NaAgPdH4 (P42/mmc)

This crystal was derived from Na2PdH4 (I4/mmm) by replacing 50% of the Na by Ag in an ordered pattern, then rearranging the Ag and Na atoms into a pattern of space group P42/mmc.

Method
VASP relaxed the cell in PBE, with PBE PAW potentials (H, Na_pv, Pd, Ag), a 520 eV cutoff, Gaussian smearing of 0.02 eV. That geometry also served for the hybrid HSE06@PBE (GPAW) and r2SCAN (Quantum ESPRESSO). A copy was also relaxed with the machine-learned potential SevenNet-l3i5.

Computing times, on virtual CPUs of a shared server
Method | k-points | One run
PBE (VASP) | 5×5×4 | not given
r2SCAN (Quantum ESPRESSO) | 5×5×4 | 4.2 min on 6 CPUs
HSE06@PBE (GPAW) | 3×3×2 | not given
SevenNet-l3i5 | n/a | 1.1 s on 1 CPU
One run is the wall time to compute the 14-atom cell from scratch, at fixed geometry with those k-points, plus any analysis of its bands, orbitals and charges, which differs between methods.

A machine-learned potential finds that this structure, once disturbed, distorts and gains at least 40 meV per atom.

Structure
data_NaAgPdH4
_symmetry_space_group_name_H-M 'P42/mmc'
_symmetry_Int_Tables_number 131
_cell_length_a 5.214
_cell_length_b 5.214
_cell_length_c 6.053
_cell_angle_alpha 90
_cell_angle_beta 90
_cell_angle_gamma 90
loop_
_atom_site_label
_atom_site_fract_x
_atom_site_fract_y
_atom_site_fract_z
H1 0.2283 0.2781 0
Ag1 0.5 0.5 0.25
Na1 0 0 0.25
Pd1 0 0.5 0

Na has 8 H at 2.41 Å; Ag has 8 H at 2.37 Å.

Properties
Property | Method and value
Band gap (eV) | PBE gives 1.08, HSE06@PBE gives 1.92, r2SCAN gives 1.35
Formation energy (eV/atom) | PBE gives −0.019, SevenNet-l3i5 gives 0.021
Volume per atom (Å³) | PBE gives 11.75, SevenNet-l3i5 gives 11.87
Harmonic-mean hole mass (m_e) | PBE gives 1.31

In PBE the gap is nearly direct in this ordered cell; the valence edge is mainly H s and Ag d.

Stability
At 0 K, PBE finds it unstable, with imaginary vibration at the zone centre (down to 271i cm⁻¹). In PBE another ordering, of space group P4/nmm, lies 7 meV/atom lower.